Crystal record: Sc4Sb4Se3S (I4mm)

This crystal was derived from ScAsS (P4/nmm) by replacing As by Sb, then replacing 75% of the S by Se in an ordered pattern.

How was it computed?
The geometry is from r2SCAN (VASP, 450 eV cutoff) under symmetry constraints. Values from PBEsol (VASP) and the machine-learned potential PET-OMAD-S follow a separate relaxation.

Computing times, on virtual CPUs of a shared AMD EPYC server
Method | k-points | One run
r2SCAN (VASP) | 6×6×6 | 4.3 min on 4 CPUs
PBEsol (VASP) | 6×6×6 | 3.2 min on 2 CPUs
r2SCAN-L (VASP) | 6×6×6 | 6.5 min on 2 CPUs
HSE06 (VASP) | 6×6×6 | 47 min on 16 CPUs
PET-OMAD-S | n/a | under 1 s on 1 CPU
One run is the wall time to compute the 12-atom cell from scratch, at fixed geometry with those k-points, plus any analysis of its bands, orbitals and charges, which differs between methods. HSE06 (VASP) takes its exact exchange from every second k-point along each axis.

The formation energy's elemental references include the S8 molecule.

Where are the atoms?
{"space_group": "I4mm (No. 107)", "abc_angstrom": [5.711, 5.711, 16.795], "angles": [90, 90, 90], "sites": [["Se", "4b", 0, 0.5, 0.0613], ["S", "2a", 0, 0, 0.4386], ["Se", "2a", 0, 0, 0.9396], ["Sc", "4b", 0, 0.5, 0.4003], ["Sc", "2a", 0, 0, 0.5933], ["Sc", "2a", 0, 0, 0.1028], ["Sb", "8c", 0.2501, 0.2501, 0.2506]]}

What does the calculation predict?
Property | r2SCAN | PBEsol | PET-OMAD-S
Formation energy (eV/atom) | −1.202 | −1.092 | −1.090
Volume per atom (Å³) | 22.82 | 22.05 | 22.03

It has no band gap in r2SCAN.

What is known of its stability?
At 0 K, PET-OMAD-S finds a vibration that is very soft or unstable. Its r2SCAN energy of mixing from ScSbS and ScSbSe in the P4/nmm structure is +5 meV/atom.